Relaxed structures: CaMgS2O8

In CaMgS2O8, one Mg atom in 6 was replaced by Cu or Au. All runs used one cell of 72 atoms, in which the atoms and the lattice relaxed.

CaMgS2O8 (P-3m1), relaxed in r2SCAN:
{"group": "P-3m1", "cell": {"a": 5.087, "c": 6.614}, "sites": [["Ca", "1a", 0, 0, 0], ["Mg", "1b", 0, 0, 0.5], ["O", "2d", "1/3", "2/3", 0.002], ["O", "6i", 0.1749, 0.3497, 0.2966], ["S", "2d", "1/3", "2/3", 0.2237]]}

CaMgS2O8 (P-3m1), relaxed in PBEsol:
{"group": "P-3m1", "cell": {"a": 5.089, "c": 6.625}, "sites": [["Ca", "1a", 0, 0, 0], ["Mg", "1b", 0, 0, 0.5], ["O", "2d", "1/3", "2/3", 0.0005], ["O", "6i", 0.174, 0.348, 0.705], ["S", "2d", "1/3", "2/3", 0.7782]]}

Cu substituting for Mg in CaMgS2O8 (P-3m1), 1 in 6, spin-polarized, relaxed in r2SCAN:
{"group": "P-31m", "cell": {"a": 8.811, "c": 13.241}, "sites": [["Ca", "2e", 0, 0, 0.25], ["Ca", "4h", "1/3", "2/3", 0.2501], ["Cu", "1a", 0, 0, 0], ["Mg", "1b", 0, 0, 0.5], ["Mg", "2c", "1/3", "2/3", 0], ["Mg", "2d", "1/3", "2/3", 0.5], ["O", "6k", 0, 0.1733, 0.8947], ["O", "6k", 0, 0.175, 0.3989], ["O", "6k", 0, 0.3322, 0.2513], ["O", "6k", 0, 0.3374, 0.7509], ["O", "12l", 0.1585, 0.4919, 0.3982], ["O", "12l", 0.1585, 0.4911, 0.8991], ["S", "6k", 0, 0.3331, 0.362], ["S", "6k", 0, 0.3339, 0.8617]]}

Cu substituting for Mg in CaMgS2O8 (P-3m1), 1 in 6, spin-polarized, relaxed in PBEsol:
{"group": "P-31m", "cell": {"a": 8.814, "c": 13.261}, "sites": [["Ca", "2e", 0, 0, 0.2498], ["Ca", "4h", "1/3", "2/3", 0.25], ["Cu", "1a", 0, 0, 0], ["Mg", "1b", 0, 0, 0.5], ["Mg", "2c", "1/3", "2/3", 0], ["Mg", "2d", "1/3", "2/3", 0.5], ["O", "6k", 0, 0.172, 0.8938], ["O", "6k", 0, 0.1741, 0.3979], ["O", "6k", 0, 0.3326, 0.25], ["O", "6k", 0, 0.3372, 0.7498], ["O", "12l", 0.1593, 0.4928, 0.3974], ["O", "12l", 0.1594, 0.4917, 0.8984], ["S", "6k", 0, 0.3332, 0.361], ["S", "6k", 0, 0.3336, 0.861]]}

Au substituting for Mg in CaMgS2O8 (P-3m1), 1 in 6, spin-polarized, relaxed in r2SCAN:
{"group": "P-31m", "cell": {"a": 8.833, "c": 13.478}, "sites": [["Au", "1a", 0, 0, 0], ["Ca", "2e", 0, 0, 0.2572], ["Ca", "4h", "1/3", "2/3", 0.2525], ["Mg", "1b", 0, 0, 0.5], ["Mg", "2c", "1/3", "2/3", 0], ["Mg", "2d", "1/3", "2/3", 0.5], ["O", "6k", 0, 0.1751, 0.4043], ["O", "6k", 0, 0.1778, 0.8768], ["O", "6k", 0, 0.3207, 0.2561], ["O", "6k", 0, 0.3639, 0.7487], ["O", "12l", 0.1583, 0.4912, 0.3984], ["O", "12l", 0.1585, 0.4924, 0.8989], ["S", "6k", 0, 0.3307, 0.3647], ["S", "6k", 0, 0.3428, 0.8568]]}

Au substituting for Mg in CaMgS2O8 (P-3m1), 1 in 6, spin-polarized, relaxed in PBEsol:
{"group": "P-31m", "cell": {"a": 8.834, "c": 13.487}, "sites": [["Au", "1a", 0, 0, 0], ["Ca", "2e", 0, 0, 0.2568], ["Ca", "4h", "1/3", "2/3", 0.2523], ["Mg", "1b", 0, 0, 0.5], ["Mg", "2c", "1/3", "2/3", 0], ["Mg", "2d", "1/3", "2/3", 0.5], ["O", "6k", 0, 0.1743, 0.4032], ["O", "6k", 0, 0.1764, 0.8768], ["O", "6k", 0, 0.3214, 0.2546], ["O", "6k", 0, 0.3629, 0.7478], ["O", "12l", 0.1592, 0.4922, 0.3976], ["O", "12l", 0.1594, 0.493, 0.8984], ["S", "6k", 0, 0.3309, 0.3636], ["S", "6k", 0, 0.3424, 0.8563]]}
